Relaxed structures: Mo3Al

In Mo3Al, a fraction x of the Mo atoms was replaced by W. Every composition used one cell of 4 atoms with 3 of these sites, and the atoms and the lattice relaxed.

Mo2WAl (Imm2), relaxed in PBE (VASP):
{"group": "Imm2", "cell": {"a": 3.191, "b": 4.425, "c": 8.86}, "sites": [["Al", "2b", 0, 0.5, 0.0007], ["Mo", "2a", 0, 0, 0.7601], ["Mo", "2b", 0, 0.5, 0.4996], ["W", "2a", 0, 0, 0.2395]]}

MoW2Al (Imm2), relaxed in PBE (VASP):
{"group": "Imm2", "cell": {"a": 3.199, "b": 4.45, "c": 8.835}, "sites": [["Al", "2b", 0, 0.5, 0.9991], ["Mo", "2a", 0, 0, 0.2413], ["W", "2a", 0, 0, 0.759], ["W", "2b", 0, 0.5, 0.5006]]}
